Relaxed structures: PdNiGeSi

Films of PdNiGeSi were cut with (010) or (100) faces. Each has the bulk's composition, and bare surfaces. Indices refer to the conventional cell of the ordered crystal (Pmn21). The in-plane lattice was held at the bulk's, and all atoms relaxed.

The (010) surface of PdNiGeSi (Pmn21), 10.9 Å film, relaxed in PBEsol:
16
Lattice="5.9121 0 0 0 3.4484 0 0 0 23.0585" pbc="T T F"
Ge 0.649 1.724 6.577
Pd 4.082 1.724 7.432
Ni 1.854 0 7.658
Si 5.41 0 8.351
Si 2.482 1.724 9.154
Ni 4.749 1.724 10.082
Pd 1.015 0 10.18
Ge 3.407 0 11.081
Ge 0.451 1.724 11.978
Pd 3.971 1.724 12.879
Ni 1.793 0 12.976
Si 5.438 0 13.905
Si 2.454 1.724 14.707
Ni 4.81 1.724 15.401
Pd 1.126 0 15.627
Ge 3.605 0 16.482

The (100) surface of PdNiGeSi (Pmn21), 10.3 Å film, relaxed in PBEsol:
24
Lattice="5.4502 0 0 0 5.9121 0 0 0 21.6188" pbc="T T F"
Pd 1.294 1.103 6.55
Ge 0.336 3.416 6.463
Si 3.131 5.623 6.731
Ni 4.011 1.803 6.83
Si 2.306 2.487 8.174
Ni 1.439 4.746 8.195
Ge 5.132 0.45 8.276
Pd 4.069 4.044 8.279
Ni 3.992 1.8 9.913
Ge 0.443 3.456 9.936
Si 3.039 5.44 9.939
Pd 1.362 1.105 10.019
Pd 4.089 4.061 11.6
Ge 5.007 0.5 11.683
Si 2.411 2.484 11.68
Ni 1.459 4.756 11.706
Pd 1.381 1.088 13.34
Ge 0.318 3.406 13.343
Ni 4.011 1.79 13.424
Si 3.144 5.443 13.444
Ni 1.439 4.759 14.789
Si 2.319 2.667 14.888
Pd 4.157 4.059 15.069
Ge 5.115 0.46 15.155
